Relaxed structures: Pd8Zn3

In Pd8Zn3, a fraction x of the Pd atoms was replaced by Pt. Every composition used one cell of 11 atoms with 8 of these sites, and the atoms and the lattice relaxed.

Pd5Pt3Zn3 (Cm), relaxed in PBEsol (VASP):
{"group": "Cm", "cell": {"a": 8.551, "b": 3.853, "c": 9.996, "beta": 106.32}, "sites": [["Pd", "2a", 0.1327, 0.5, 0.4541], ["Pd", "2a", 0.1852, 0, 0.275], ["Pd", "2a", 0.2225, 0.5, 0.0889], ["Pd", "2a", 0.2763, 0, 0.9109], ["Pd", "2a", 0.3157, 0.5, 0.7257], ["Pt", "2a", 0.0457, 0.5, 0.8169], ["Pt", "2a", 0.3682, 0, 0.546], ["Pt", "2a", 0.4542, 0, 0.1829], ["Zn", "2a", 0.093, 0, 0.6398], ["Zn", "2a", 0.4071, 0.5, 0.3599], ["Zn", "2a", 0.4994, 0.5, 0.9998]]}

Pd4Pt4Zn3 (Cm), relaxed in PBEsol (VASP):
{"group": "Cm", "cell": {"a": 8.629, "b": 3.834, "c": 9.96, "beta": 105.98}, "sites": [["Pd", "2a", 0.0452, 0.5, 0.8173], ["Pd", "2a", 0.1842, 0, 0.2736], ["Pd", "2a", 0.2274, 0.5, 0.0897], ["Pd", "2a", 0.3648, 0, 0.545], ["Pt", "2a", 0.1307, 0.5, 0.4547], ["Pt", "2a", 0.2789, 0, 0.9117], ["Pt", "2a", 0.3127, 0.5, 0.7252], ["Pt", "2a", 0.456, 0, 0.1831], ["Zn", "2a", 0.0035, 0, 0.0013], ["Zn", "2a", 0.09, 0, 0.639], ["Zn", "2a", 0.4067, 0.5, 0.3595]]}

PdPt7Zn3 (Cm), relaxed in PBEsol (VASP):
{"group": "Cm", "cell": {"a": 8.684, "b": 3.836, "c": 10.005, "beta": 106.09}, "sites": [["Pd", "2a", 0.457, 0, 0.183], ["Pt", "2a", 0.0425, 0.5, 0.818], ["Pt", "2a", 0.1327, 0.5, 0.4536], ["Pt", "2a", 0.1893, 0, 0.2751], ["Pt", "2a", 0.2241, 0.5, 0.0884], ["Pt", "2a", 0.2748, 0, 0.9107], ["Pt", "2a", 0.311, 0.5, 0.7258], ["Pt", "2a", 0.3687, 0, 0.5459], ["Zn", "2a", 0.0903, 0, 0.6381], ["Zn", "2a", 0.4097, 0.5, 0.3589], ["Zn", "2a", 0.4999, 0.5, 0.0025]]}

Pt8Zn3 (C2/m), relaxed in PBEsol (VASP):
{"group": "C2/m", "cell": {"a": 8.68, "b": 3.848, "c": 10.025, "beta": 106.21}, "sites": [["Pt", "4i", 0.0425, 0.5, 0.8169], ["Pt", "4i", 0.1318, 0.5, 0.4531], ["Pt", "4i", 0.1902, 0, 0.2748], ["Pt", "4i", 0.2243, 0.5, 0.0884], ["Zn", "2a", 0, 0, 0], ["Zn", "4i", 0.0901, 0, 0.6384]]}
